Computed properties of ZrTaCoSi2 (I-4m2)

The starting structure is that of Co2ZrSi2 (I4/mmm), with 1/2 of the Co replaced by Ta in one ordered arrangement.

Method
Structure relaxed by PBE in the program GPAW. Relaxed separately: the machine-learned potential PET-OMat-S.

Computing times, on virtual CPUs of a shared server
Method | k-points | One run
PBE (GPAW) | 11×11×11 | 5.6 min on 8 CPUs
PET-OMat-S | n/a | under 1 s on 1 CPU
One run is the wall time to compute the 5-atom cell from scratch, at fixed geometry with those k-points, plus any analysis of its bands, orbitals and charges, which differs between methods.

The density of states is a broadened average over interpolated bands, and can be 20% or more from the value at the Fermi level itself. Bulk ZrTaCoSi2 was computed with parallel spins. At its relaxed geometry under PBE, the lower of two antiparallel starts ends within 15 meV per magnetic atom, so the true order is left open.

Structure
data_ZrTaCoSi2
_symmetry_space_group_name_H-M 'I-4m2'
_symmetry_Int_Tables_number 119
_cell_length_a 3.811
_cell_length_b 3.811
_cell_length_c 11.031
_cell_angle_alpha 90
_cell_angle_beta 90
_cell_angle_gamma 90
loop_
_atom_site_label
_atom_site_fract_x
_atom_site_fract_y
_atom_site_fract_z
Si1 0 0 0.3949
Co1 0 0.5 0.25
Zr1 0 0 0
Ta1 0.5 0 0.25

Stability
At 0 K, PET-OMat-S finds no imaginary vibration in a supercell of 40 atoms.

Properties
Property | PBE | PET-OMat-S
Formation energy (eV/atom) | −0.450 | −0.476
Spin moment per atom (μB) | 0.33 | n/a
Volume per atom (Å³) | 16.02 | 15.80
Bulk modulus (GPa) | n/a | 164
Density of states at E_F (states/eV per atom) | 0.66 | n/a

It has no band gap in PBE, and the states at the Fermi level are mainly Co d, Ta d and Zr d.